Relaxed structures: Ge2AsP

Sheets with different numbers of layers were taken from layered Ge2AsP, stacked as in the bulk. Each sheet stands free in vacuum, and its atoms and in-plane lattice relaxed.

Ge2AsP (Cm), relaxed in PBE+D3(BJ) (GPAW):
{"group": "Cm", "cell": {"a": 14.957, "b": 3.754, "c": 9.216, "beta": 98.62}, "sites": [["As", "2a", 0.1447, 0.5, 0.1975], ["As", "2a", 0.164, 0.5, 0.5358], ["As", "2a", 0.4721, 0.5, 0.162], ["Ge", "2a", 0.0673, 0, 0.5944], ["Ge", "2a", 0.1254, 0.5, 0.9253], ["Ge", "2a", 0.2523, 0, 0.2183], ["Ge", "2a", 0.2532, 0.5, 0.7839], ["Ge", "2a", 0.3737, 0, 0.066], ["Ge", "2a", 0.4266, 0.5, 0.4135], ["P", "2a", 0.0331, 0, 0.8389], ["P", "2a", 0.335, 0, 0.4574], ["P", "2a", 0.3526, 0, 0.8071]]}

A sheet of Ge2AsP (Cm), 1 layer, relaxed in PBE+D3(BJ) (GPAW):
12
Lattice="10.927 -0.0068 0 -0.6246 3.6481 0 0 0 18.0106" pbc="T T F"
P 8.166 1.398 6.517
As 4.497 2.647 7.107
As 0.91 0.156 7.163
Ge 6.869 3.053 7.615
Ge 10.078 1.725 7.845
Ge 4.463 0.764 8.697
Ge 2.126 0.364 9.331
Ge 6.778 3.038 10.09
Ge 10.058 1.722 10.319
P 5.74 0.983 10.684
P 1.401 2.117 10.768
As 8.728 3.372 11.559

A sheet of Ge2AsP (Cm), 2 layers, relaxed in PBE+D3(BJ) (GPAW):
24
Lattice="11.0156 -0.0039 0 -0.6286 3.6719 0 0 0 24.2255" pbc="T T F"
P 8.223 1.408 6.48
As 0.916 0.157 7.097
As 4.528 2.665 7.065
Ge 6.911 3.073 7.56
Ge 10.167 1.741 7.767
Ge 4.491 0.769 8.651
Ge 2.143 0.367 9.27
Ge 6.829 3.059 10.026
Ge 10.14 1.736 10.23
P 5.804 0.994 10.627
P 1.394 2.128 10.693
As 8.812 3.398 11.457
P 3.858 2.55 12.764
As 0.833 0.143 13.412
As 7.503 1.285 13.487
Ge 3.213 0.55 13.871
Ge 5.743 2.873 14.135
Ge 0.131 1.912 14.983
Ge 8.793 1.505 15.618
Ge 3.103 0.531 16.347
Ge 5.769 2.877 16.605
P 1.443 2.137 16.951
P 8.049 3.268 17.046
As 5.053 0.865 17.826
